Relaxed structures: GeSc2Se2Te2

In GeSc2Se2Te2, one Se atom in 8 (3-fold site) was replaced by P, Cl or Br. All runs used one cell of 28 atoms, in which the atoms and the lattice relaxed.

P substituting for Se (3-fold site) in GeSc2Se2Te2 (R3m), 1 in 8, relaxed in rVV10:
{"group": "R3m", "cell": {"a": 8.004, "c": 40.805}, "sites": [["Ge", "3a", 0, 0, 0.5677], ["Ge", "9b", 0.1672, 0.3345, 0.9019], ["P", "3a", 0, 0, 0.1214], ["Sc", "3a", 0, 0, 0.0069], ["Sc", "3a", 0, 0, 0.4252], ["Sc", "9b", 0.1678, 0.3356, 0.3407], ["Sc", "9b", 0.1737, 0.3473, 0.7591], ["Se", "3a", 0, 0, 0.7139], ["Se", "9b", 0.0015, 0.5008, 0.1228], ["Se", "9b", 0.167, 0.334, 0.0471], ["Te", "3a", 0, 0, 0.2989], ["Te", "3a", 0, 0, 0.8645], ["Te", "9b", 0.0018, 0.5009, 0.8639], ["Te", "9b", 0.1667, 0.3333, 0.6318]]}

Cl substituting for Se (3-fold site) in GeSc2Se2Te2 (R3m), 1 in 8, relaxed in rVV10:
{"group": "R3m", "cell": {"a": 7.962, "c": 41.39}, "sites": [["Cl", "3a", 0, 0, 0.1186], ["Ge", "3a", 0, 0, 0.5683], ["Ge", "9b", 0.167, 0.334, 0.9023], ["Sc", "3a", 0, 0, 0.0076], ["Sc", "3a", 0, 0, 0.4234], ["Sc", "9b", 0.0016, 0.5008, 0.0077], ["Sc", "9b", 0.0125, 0.5062, 0.4221], ["Se", "3a", 0, 0, 0.7146], ["Se", "9b", 0.0018, 0.5009, 0.7152], ["Se", "9b", 0.1672, 0.3343, 0.456], ["Te", "3a", 0, 0, 0.2996], ["Te", "3a", 0, 0, 0.865], ["Te", "9b", 0.0006, 0.5003, 0.2999], ["Te", "9b", 0.002, 0.501, 0.8644]]}

Br substituting for Se (3-fold site) in GeSc2Se2Te2 (R3m), 1 in 8, relaxed in rVV10:
{"group": "R3m", "cell": {"a": 7.979, "c": 41.496}, "sites": [["Br", "3a", 0, 0, 0.8773], ["Ge", "3a", 0, 0, 0.4308], ["Ge", "9b", 0.1668, 0.3335, 0.7642], ["Sc", "3a", 0, 0, 0.5769], ["Sc", "3a", 0, 0, 0.9926], ["Sc", "9b", 0.1678, 0.3356, 0.3259], ["Sc", "9b", 0.1747, 0.3493, 0.912], ["Se", "3a", 0, 0, 0.2863], ["Se", "9b", 0.0011, 0.5006, 0.878], ["Se", "9b", 0.1676, 0.3352, 0.6185], ["Te", "3a", 0, 0, 0.1349], ["Te", "3a", 0, 0, 0.7006], ["Te", "9b", 0.1667, 0.3335, 0.4682], ["Te", "9b", 0.1669, 0.3337, 0.0335]]}
